PtSiCSn (Pmm2)

PtSiCSn was built from GeSiCSn (Pmm2; itself made from SiC by substitution) by replacing Ge by Pb, then replacing Pb by Pt.

Method
Structure relaxed by r2SCAN in the program VASP. Relaxed separately: PBEsol (VASP) and the machine-learned potential MACE-MPA-0.

Computing times, on virtual CPUs of a shared Intel Xeon server
Method | k-points | One run
r2SCAN (VASP) | 11×11×3 | 3.8 min on 2 CPUs
PBEsol (VASP) | 11×11×3 | 2.5 min on 1 CPU
TPSS (VASP) | 11×11×3 | 3.7 min on 2 CPUs
mBEEF (VASP) | 11×11×3 | 4.2 min on 2 CPUs
HSE06 (VASP) | 12×12×4 | 2 h on 16 CPUs
MACE-MPA-0 | n/a | under 1 s on 1 CPU
One run is the wall time to compute the 8-atom cell from scratch, at fixed geometry with those k-points, plus any analysis of its bands, orbitals and charges, which differs between methods. HSE06 (VASP) takes its exact exchange from every second k-point along each axis.

The cell's proportions changed by 26% as it relaxed. A machine-learned potential finds that this structure, once disturbed, distorts and gains at least 87 meV per atom. The formation energy's elemental references include diamond-cubic C. Optical values are for the mean permittivity over polarisations, from direct transitions, broadened by 0.1 eV or more, and lack excitons, local fields and phonons. They have a k-mesh of their own (16×16×4), which can leave them a few per cent off. Free electrons have Gaussian fillings of 0.2 eV here, and an assumed damping of 0.1 eV. In tests on known metals, the reflectance of orange or red light was typically 5 points off, but up to 30 in coloured ones such as copper and gold. In tests on known crystals, the index and extinction at 193 nm were typically 0.1 off, and at times 0.6. The density of states is a broadened average over interpolated bands, and can be 20% or more from the value at the Fermi level itself.

Structure
The crystal is orthorhombic (Pmm2). Its primitive cell in POSCAR format:
PtSiCSn
1.0
3.3328 0 0
0 3.5295 0
0 0 11.6878
C Si Pt Sn
2 2 2 2
Direct
0 0 0.0265
0.5 0.5 0.2528
0.5 0 0.6138
0 0.5 0.3377
0.5 0.5 0.7412
0 0 0.4719
0.5 0 0.1402
0 0.5 0.9159

Properties
Property | r2SCAN | PBEsol | MACE-MPA-0
Formation energy (eV/atom) | 0.127 | 0.172 | 0.082
Volume per atom (Å³) | 17.19 | 16.92 | 17.19
Reflectance at 589 nm (%) | 59.7 | 57.9 | n/a
Refractive index at 589 nm | 2.33 | 2.20 | n/a
Extinction coefficient at 193 nm | 1.82 | 1.93 | n/a
Density of states at E_F (states/eV per atom) | 0.29 | 0.32 | n/a

It has no band gap in r2SCAN. It has none in HSE06 either.

Stability
At 0 K, MACE-MPA-0 finds it unstable against strain. In r2SCAN it is unstable against its elements.